Relaxed structures: InSbS

Sheets with different numbers of (100) layers were taken from layered InSbS, stacked as in the bulk. Indices refer to the conventional cell of the ordered crystal (C2/m). Each sheet stands free in vacuum, and its atoms and in-plane lattice relaxed.

InSbS (C2/m), relaxed in rVV10 (our DFT code):
{"group": "C2/m", "cell": {"a": 12.305, "b": 4.077, "c": 7.979, "beta": 114.98}, "sites": [["In", "4i", 0.1731, 0, 0.1007], ["S", "4i", 0.1068, 0.5, 0.8772], ["Sb", "4i", 0.1556, 0, 0.4434]]}

InSbS (C2/m), relaxed in HSE06+D3 (VASP):
{"group": "C2/m", "cell": {"a": 12.498, "b": 3.978, "c": 7.999, "beta": 112.74}, "sites": [["In", "4i", 0.1815, 0, 0.1098], ["S", "4i", 0.1145, 0.5, 0.8972], ["Sb", "4i", 0.1611, 0, 0.4439]]}

InSbS (C2/m), relaxed in LDA (CP2K):
{"group": "C2/m", "cell": {"a": 11.952, "b": 3.971, "c": 7.731, "beta": 115.47}, "sites": [["In", "4i", 0.1728, 0, 0.1], ["S", "4i", 0.1054, 0.5, 0.8736], ["Sb", "4i", 0.1548, 0, 0.4437]]}

A sheet of InSbS (C2/m), 1 layer, relaxed in r2SCAN+D3(BJ) (our DFT code):
6
Lattice="7.8648 0 0 0 3.9946 0 0 0 16.1937" pbc="T T F"
S 1.496 1.997 6.522
Sb 5.199 0 7.077
In 0.123 0 7.26
In 2.438 1.997 8.934
Sb 5.227 1.997 9.117
S 1.066 0 9.672

A sheet of InSbS (C2/m), 1 layer, relaxed in rVV10 (our DFT code):
6
Lattice="7.8625 0 0 0 4.0486 0 0 0 16.1937" pbc="T T F"
S 1.568 2.024 6.497
Sb 5.154 0 7.056
In 0.136 0 7.188
In 2.424 2.024 9.006
Sb 5.269 2.024 9.138
S 0.992 0 9.697

A sheet of InSbS (C2/m), 1 layer, relaxed in HSE06+D3 (VASP):
6
Lattice="7.9655 0 0 0 3.9871 0 0 0 16.1937" pbc="T T F"
S 1.473 1.994 6.526
Sb 5.303 0 7.081
In 0.122 0 7.29
In 2.472 1.994 8.903
Sb 5.257 1.994 9.113
S 1.121 0 9.668

A sheet of InSbS (C2/m), 1 layer, relaxed in LDA (CP2K):
6
Lattice="7.5764 0 0 0 3.9332 0 0 0 16.1937" pbc="T T F"
S 1.537 1.967 6.536
Sb 4.936 0 7.081
In 0.126 0 7.21
In 2.341 1.967 8.984
Sb 5.108 1.967 9.113
S 0.93 0 9.657

A sheet of InSbS (C2/m), 2 layers, relaxed in r2SCAN+D3(BJ) (our DFT code):
12
Lattice="7.873 0 0 0 3.9919 0 0 0 21.7702" pbc="T T F"
S 1.564 1.996 6.494
Sb 5.272 0 7.041
In 0.179 0 7.219
In 2.527 1.996 8.888
Sb 5.306 1.996 9.092
S 1.134 0 9.635
S 3.994 0 12.135
Sb 7.695 1.996 12.678
In 2.601 1.996 12.882
In 4.949 0 14.551
Sb 7.729 0 14.729
S 3.564 1.996 15.276

A sheet of InSbS (C2/m), 2 layers, relaxed in rVV10 (our DFT code):
12
Lattice="7.9149 0 0 0 4.0618 0 0 0 21.7702" pbc="T T F"
S 1.517 2.031 6.482
Sb 5.161 0 7.063
In 0.081 0 7.175
In 2.427 2.031 8.951
Sb 5.26 2.031 9.159
S 0.988 0 9.679
S 4.168 0 12.092
Sb 7.81 2.031 12.611
In 2.728 2.031 12.82
In 5.074 0 14.595
Sb 7.909 0 14.707
S 3.638 2.031 15.288

A sheet of InSbS (C2/m), 2 layers, relaxed in HSE06+D3 (VASP):
12
Lattice="7.9821 0 0 0 3.9827 0 0 0 21.7702" pbc="T T F"
S 1.543 1.991 6.427
Sb 5.386 0 6.99
In 0.182 0 7.187
In 2.567 1.991 8.784
Sb 5.343 1.991 9.031
S 1.199 0 9.561
S 4 0 12.21
Sb 7.839 1.991 12.739
In 2.632 1.991 12.987
In 5.017 0 14.583
Sb 7.795 0 14.781
S 3.656 1.991 15.344

A sheet of InSbS (C2/m), 2 layers, relaxed in LDA (CP2K):
12
Lattice="7.6366 0 0 0 3.9518 0 0 0 21.7702" pbc="T T F"
S 1.447 1.976 6.625
Sb 4.915 0 7.179
In 0.036 0 7.299
In 2.309 1.976 9.035
Sb 5.066 1.976 9.225
S 0.896 0 9.742
S 4.078 0 12.028
Sb 7.545 1.976 12.546
In 2.665 1.976 12.735
In 4.938 0 14.471
Sb 0.059 0 14.591
S 3.527 1.976 15.145

A sheet of InSbS (C2/m), 4 layers, relaxed in r2SCAN+D3(BJ) (our DFT code):
24
Lattice="7.8744 0 0 0 4.001 0 0 0 32.9232" pbc="T T F"
S 1.493 2.001 6.483
Sb 5.209 0 7.035
In 0.115 0 7.213
In 2.467 2.001 8.869
Sb 5.247 2.001 9.084
S 1.083 0 9.623
S 4.05 0 12.092
Sb 7.758 2.001 12.635
In 2.655 2.001 12.834
In 5.041 0 14.481
Sb 7.812 0 14.691
S 3.648 2.001 15.221
S 6.61 2.001 17.702
Sb 2.446 0 18.232
In 5.216 0 18.442
In 7.603 2.001 20.09
Sb 2.499 2.001 20.289
S 6.207 0 20.831
S 1.3 0 23.301
Sb 5.011 2.001 23.84
In 7.79 2.001 24.054
In 2.269 0 25.71
Sb 5.049 0 25.888
S 0.89 2.001 26.44

A sheet of InSbS (C2/m), 4 layers, relaxed in rVV10 (our DFT code):
24
Lattice="7.9683 0 0 0 4.0727 0 0 0 32.9232" pbc="T T F"
S 1.511 2.036 6.525
Sb 5.218 0 7.116
In 0.086 0 7.238
In 2.457 2.036 8.974
Sb 5.292 2.036 9.207
S 1.027 0 9.721
S 4.133 0 12.088
Sb 7.836 2.036 12.637
In 2.691 2.036 12.825
In 5.099 0 14.542
Sb 7.922 0 14.742
S 3.657 2.036 15.279
S 6.723 2.036 17.645
Sb 2.457 0 18.181
In 5.281 0 18.381
In 7.689 2.036 20.098
Sb 2.544 2.036 20.286
S 6.247 0 20.835
S 1.385 0 23.202
Sb 5.088 2.036 23.716
In 7.923 2.036 23.95
In 2.326 0 25.686
Sb 5.162 0 25.808
S 0.9 2.036 26.398

A sheet of InSbS (C2/m), 4 layers, relaxed in HSE06+D3 (VASP):
24
Lattice="8.0122 0 0 0 3.9868 0 0 0 32.9232" pbc="T T F"
S 1.545 1.993 6.309
Sb 5.422 0 6.875
In 0.19 0 7.079
In 2.588 1.993 8.654
Sb 5.366 1.993 8.913
S 1.227 0 9.442
S 4.082 0 12.043
Sb 7.955 1.993 12.584
In 2.713 1.993 12.826
In 5.144 0 14.383
Sb 7.913 0 14.629
S 3.776 1.993 15.166
S 6.662 1.993 17.758
Sb 2.524 0 18.294
In 5.293 0 18.54
In 7.724 1.993 20.097
Sb 2.482 1.993 20.339
S 6.355 0 20.88
S 1.198 0 23.482
Sb 5.072 1.993 24.01
In 7.849 1.993 24.27
In 2.235 0 25.844
Sb 5.015 0 26.048
S 0.88 1.993 26.614

A sheet of InSbS (C2/m), 4 layers, relaxed in LDA (CP2K):
24
Lattice="7.6798 0 0 0 3.959 0 0 0 32.9232" pbc="T T F"
S 1.428 1.98 6.782
Sb 4.946 0 7.348
In 0.026 0 7.472
In 2.315 1.98 9.18
Sb 5.073 1.98 9.391
S 0.911 0 9.902
S 4 0 12.189
Sb 7.514 1.98 12.727
In 2.584 1.98 12.898
In 4.9 0 14.601
Sb 7.649 0 14.783
S 3.484 1.98 15.309
S 6.52 1.98 17.614
Sb 2.356 0 18.14
In 5.104 0 18.323
In 7.421 1.98 20.025
Sb 2.49 1.98 20.196
S 6.004 0 20.734
S 1.414 0 23.021
Sb 4.931 1.98 23.532
In 0.01 1.98 23.743
In 2.298 0 25.451
Sb 5.058 0 25.575
S 0.896 1.98 26.141
